Relaxed structures: AlInAs2

The amount of Cd in strained AlInAs2 was varied, by putting it in place of one In atom in cells of 32 and 16 atoms. In each cell the atoms and the lattice normal to the strained plane relaxed.

Cd substituting for In in AlInAs2 (P-4m2), under +2.4% of biaxial strain in the (001) plane (on the ordered crystal's own axes), 12.5% Cd, relaxed in PBEsol (GPAW):
{"group": "I-42m", "cell": {"a": 12.043, "c": 11.413}, "sites": [["Al", "16j", 0.0016, 0.2493, 0.7498], ["As", "8i", 0.1239, 0.1239, 0.635], ["As", "8i", 0.1249, 0.1249, 0.1355], ["As", "16j", 0.1245, 0.3742, 0.365], ["Cd", "2b", 0, 0, 0.5], ["In", "2a", 0, 0, 0], ["In", "4c", 0, 0.5, 0], ["In", "8i", 0.2489, 0.2489, 0.5017]]}

Cd substituting for In in AlInAs2 (P-4m2), under +2.4% of biaxial strain in the (001) plane (on the ordered crystal's own axes), 25% Cd, relaxed in PBEsol (GPAW):
{"group": "I-4m2", "cell": {"a": 8.516, "c": 11.398}, "sites": [["Al", "8g", 0.2484, 0.2484, 0], ["As", "8i", 0, 0.2493, 0.6148], ["As", "8i", 0, 0.2521, 0.1156], ["Cd", "2c", 0, 0.5, 0.25], ["In", "2d", 0, 0.5, 0.75], ["In", "4e", 0, 0, 0.2474]]}
